Relaxed structures: Hf3ZrSn2

Biaxial strain was applied to Hf3ZrSn2 in the (001) plane. Positive strain is tensile. The atoms and the rest of the lattice relaxed, so that the only stress is the imposed one.

Hf3ZrSn2 (P-4m2), relaxed in vdW-DF-cx (VASP):
{"group": "P-4m2", "cell": {"a": 4.099, "c": 7.847}, "sites": [["Hf", "1a", 0, 0, 0], ["Hf", "2g", 0, 0.5, 0.3503], ["Sn", "2g", 0, 0.5, 0.7196], ["Zr", "1b", 0.5, 0.5, 0]]}

Hf3ZrSn2 (P-4m2), relaxed in r2SCAN+SOC (our DFT code):
{"group": "P-4m2", "cell": {"a": 4.141, "c": 7.848}, "sites": [["Hf", "1a", 0, 0, 0], ["Hf", "2g", 0, 0.5, 0.3478], ["Sn", "2g", 0, 0.5, 0.7192], ["Zr", "1b", 0.5, 0.5, 0]]}

Hf3ZrSn2 (P-4m2), relaxed in SCAN+rVV10 (VASP):
{"group": "P-4m2", "cell": {"a": 4.077, "c": 7.844}, "sites": [["Hf", "1a", 0, 0, 0], ["Hf", "2g", 0, 0.5, 0.3521], ["Sn", "2g", 0, 0.5, 0.7187], ["Zr", "1b", 0.5, 0.5, 0]]}

Hf3ZrSn2 (P-4m2), relaxed in HSE12s (our DFT code):
{"group": "P-4m2", "cell": {"a": 4.16, "c": 7.834}, "sites": [["Hf", "1a", 0, 0, 0], ["Hf", "2g", 0, 0.5, 0.3469], ["Sn", "2g", 0, 0.5, 0.7203], ["Zr", "1b", 0.5, 0.5, 0]]}

Hf3ZrSn2 (P-4m2), relaxed in HSE06 (our DFT code):
{"group": "P-4m2", "cell": {"a": 4.153, "c": 7.836}, "sites": [["Hf", "1a", 0, 0, 0], ["Hf", "2g", 0, 0.5, 0.3471], ["Sn", "2g", 0, 0.5, 0.7202], ["Zr", "1b", 0.5, 0.5, 0]]}

Hf3ZrSn2 (P-4m2), relaxed in rev-vdW-DF2 (CP2K):
{"group": "P-4m2", "cell": {"a": 4.16, "c": 7.896}, "sites": [["Hf", "1a", 0, 0, 0], ["Hf", "2g", 0, 0.5, 0.3455], ["Sn", "2g", 0, 0.5, 0.7167], ["Zr", "1b", 0.5, 0.5, 0]]}

Hf3ZrSn2 (P-4m2), -0.5% biaxial strain in the (001) plane, relaxed in r2SCAN (our DFT code):
{"group": "P-4m2", "cell": {"a": 4.124, "c": 7.882}, "sites": [["Hf", "1a", 0, 0, 0], ["Hf", "2g", 0, 0.5, 0.3501], ["Sn", "2g", 0, 0.5, 0.7201], ["Zr", "1b", 0.5, 0.5, 0]]}

Hf3ZrSn2 (P-4m2), -0.5% biaxial strain in the (001) plane, relaxed in PBEsol (our DFT code):
{"group": "P-4m2", "cell": {"a": 4.067, "c": 7.869}, "sites": [["Hf", "1a", 0, 0, 0], ["Hf", "2g", 0, 0.5, 0.3538], ["Sn", "2g", 0, 0.5, 0.7212], ["Zr", "1b", 0.5, 0.5, 0]]}

Hf3ZrSn2 (P-4m2), -1% biaxial strain in the (001) plane, relaxed in r2SCAN (our DFT code):
{"group": "P-4m2", "cell": {"a": 4.103, "c": 7.913}, "sites": [["Hf", "1a", 0, 0, 0], ["Hf", "2g", 0, 0.5, 0.3523], ["Sn", "2g", 0, 0.5, 0.7207], ["Zr", "1b", 0.5, 0.5, 0]]}

Hf3ZrSn2 (P-4m2), -1% biaxial strain in the (001) plane, relaxed in PBEsol (our DFT code):
{"group": "P-4m2", "cell": {"a": 4.046, "c": 7.903}, "sites": [["Hf", "1a", 0, 0, 0], ["Hf", "2g", 0, 0.5, 0.3563], ["Sn", "2g", 0, 0.5, 0.722], ["Zr", "1b", 0.5, 0.5, 0]]}

Hf3ZrSn2 (P-4m2), -1.5% biaxial strain in the (001) plane, relaxed in r2SCAN (our DFT code):
{"group": "P-4m2", "cell": {"a": 4.083, "c": 7.944}, "sites": [["Hf", "1a", 0, 0, 0], ["Hf", "2g", 0, 0.5, 0.3545], ["Sn", "2g", 0, 0.5, 0.7214], ["Zr", "1b", 0.5, 0.5, 0]]}

Hf3ZrSn2 (P-4m2), -1.5% biaxial strain in the (001) plane, relaxed in PBEsol (our DFT code):
{"group": "P-4m2", "cell": {"a": 4.026, "c": 7.938}, "sites": [["Hf", "1a", 0, 0, 0], ["Hf", "2g", 0, 0.5, 0.3588], ["Sn", "2g", 0, 0.5, 0.7227], ["Zr", "1b", 0.5, 0.5, 0]]}

Hf3ZrSn2 (P-4m2), -1.5% biaxial strain in the (001) plane, relaxed in vdW-DF-cx (VASP):
{"group": "P-4m2", "cell": {"a": 4.037, "c": 7.948}, "sites": [["Hf", "1a", 0, 0, 0], ["Hf", "2g", 0, 0.5, 0.3579], ["Sn", "2g", 0, 0.5, 0.722], ["Zr", "1b", 0.5, 0.5, 0]]}

Hf3ZrSn2 (P-4m2), -1.5% biaxial strain in the (001) plane, relaxed in r2SCAN+SOC (our DFT code):
{"group": "P-4m2", "cell": {"a": 4.079, "c": 7.94}, "sites": [["Hf", "1a", 0, 0, 0], ["Hf", "2g", 0, 0.5, 0.3545], ["Sn", "2g", 0, 0.5, 0.7212], ["Zr", "1b", 0.5, 0.5, 0]]}

Hf3ZrSn2 (P-4m2), -1.5% biaxial strain in the (001) plane, relaxed in SCAN+rVV10 (VASP):
{"group": "P-4m2", "cell": {"a": 4.016, "c": 7.948}, "sites": [["Hf", "1a", 0, 0, 0], ["Hf", "2g", 0, 0.5, 0.3596], ["Sn", "2g", 0, 0.5, 0.722], ["Zr", "1b", 0.5, 0.5, 0]]}

Hf3ZrSn2 (P-4m2), -1.5% biaxial strain in the (001) plane, relaxed in HSE12s (our DFT code):
{"group": "P-4m2", "cell": {"a": 4.098, "c": 7.932}, "sites": [["Hf", "1a", 0, 0, 0], ["Hf", "2g", 0, 0.5, 0.3543], ["Sn", "2g", 0, 0.5, 0.7225], ["Zr", "1b", 0.5, 0.5, 0]]}

Hf3ZrSn2 (P-4m2), -1.5% biaxial strain in the (001) plane, relaxed in HSE06 (our DFT code):
{"group": "P-4m2", "cell": {"a": 4.091, "c": 7.938}, "sites": [["Hf", "1a", 0, 0, 0], ["Hf", "2g", 0, 0.5, 0.3549], ["Sn", "2g", 0, 0.5, 0.7225], ["Zr", "1b", 0.5, 0.5, 0]]}

Hf3ZrSn2 (P-4m2), -1.5% biaxial strain in the (001) plane, relaxed in rev-vdW-DF2 (CP2K):
{"group": "P-4m2", "cell": {"a": 4.097, "c": 8.003}, "sites": [["Hf", "1a", 0, 0, 0], ["Hf", "2g", 0, 0.5, 0.3543], ["Sn", "2g", 0, 0.5, 0.7198], ["Zr", "1b", 0.5, 0.5, 0]]}

Hf3ZrSn2 (P-4m2), -1.5% biaxial strain in the (001) plane, other dimensions held, relaxed in r2SCAN (our DFT code):
{"group": "P-4m2", "cell": {"a": 4.083, "c": 7.852}, "sites": [["Hf", "1a", 0, 0, 0], ["Hf", "2g", 0, 0.5, 0.3523], ["Sn", "2g", 0, 0.5, 0.7205], ["Zr", "1b", 0.5, 0.5, 0]]}

Hf3ZrSn2 (P-4m2), -1.5% biaxial strain in the (001) plane, other dimensions held, relaxed in PBEsol (our DFT code):
{"group": "P-4m2", "cell": {"a": 4.026, "c": 7.838}, "sites": [["Hf", "1a", 0, 0, 0], ["Hf", "2g", 0, 0.5, 0.356], ["Sn", "2g", 0, 0.5, 0.7217], ["Zr", "1b", 0.5, 0.5, 0]]}
